Relaxed structures: Y6ScAlN8

A uniaxial stress strained Y6ScAlN8 along [001]. Positive strain is tensile. Indices refer to the conventional cell of the ordered crystal (C2/m). On the hexagonal axes of the simpler crystal in which Al and Sc aren't told apart, [001] is of the type <10-10>. The atoms and the rest of the lattice relaxed, so that the only stress is the imposed one.

Y6ScAlN8 (C2/m), -1% uniaxial strain along [001], relaxed in PBEsol (VASP):
{"group": "C2/m", "cell": {"a": 21.866, "b": 3.35, "c": 5.758, "beta": 95.25}, "sites": [["Al", "2a", 0, 0, 0], ["N", "4i", 0.0538, 0.5, 0.1777], ["N", "4i", 0.0558, 0, 0.6884], ["N", "4i", 0.1844, 0.5, 0.5596], ["N", "4i", 0.185, 0, 0.0623], ["Sc", "2d", 0, 0.5, 0.5], ["Y", "4i", 0.1192, 0.5, 0.8736], ["Y", "4i", 0.1193, 0, 0.3703], ["Y", "4i", 0.2498, 0, 0.7498]]}

Y6ScAlN8 (C2/m), -2% uniaxial strain along [001], relaxed in PBEsol (VASP):
{"group": "C2/m", "cell": {"a": 21.901, "b": 3.361, "c": 5.7, "beta": 95.1}, "sites": [["Al", "2a", 0, 0, 0], ["N", "4i", 0.0541, 0.5, 0.1804], ["N", "4i", 0.0555, 0, 0.692], ["N", "4i", 0.1844, 0.5, 0.5608], ["N", "4i", 0.185, 0, 0.0632], ["Sc", "2d", 0, 0.5, 0.5], ["Y", "4i", 0.1192, 0, 0.372], ["Y", "4i", 0.1193, 0.5, 0.8752], ["Y", "4i", 0.2498, 0, 0.7498]]}

Y6ScAlN8 (C2/m), -3% uniaxial strain along [001], relaxed in PBEsol (VASP):
{"group": "C2/m", "cell": {"a": 21.94, "b": 3.373, "c": 5.641, "beta": 94.98}, "sites": [["Al", "2a", 0, 0, 0], ["N", "4i", 0.0544, 0.5, 0.1832], ["N", "4i", 0.0551, 0, 0.6956], ["N", "4i", 0.1845, 0.5, 0.562], ["N", "4i", 0.185, 0, 0.0641], ["Sc", "2d", 0, 0.5, 0.5], ["Y", "4i", 0.1192, 0, 0.3737], ["Y", "4i", 0.1194, 0.5, 0.8767], ["Y", "4i", 0.2499, 0, 0.7497]]}

Y6ScAlN8 (C2/m), -3% uniaxial strain along [001], other dimensions held, relaxed in PBEsol (VASP):
{"group": "C2/m", "cell": {"a": 21.831, "b": 3.34, "c": 5.641, "beta": 95.28}, "sites": [["Al", "2a", 0, 0, 0], ["N", "4i", 0.0538, 0.5, 0.1801], ["N", "4i", 0.0553, 0, 0.6925], ["N", "4i", 0.1844, 0.5, 0.5608], ["N", "4i", 0.185, 0, 0.0633], ["Sc", "2d", 0, 0.5, 0.5], ["Y", "4i", 0.119, 0, 0.372], ["Y", "4i", 0.1194, 0.5, 0.8752], ["Y", "4i", 0.2498, 0, 0.7497]]}
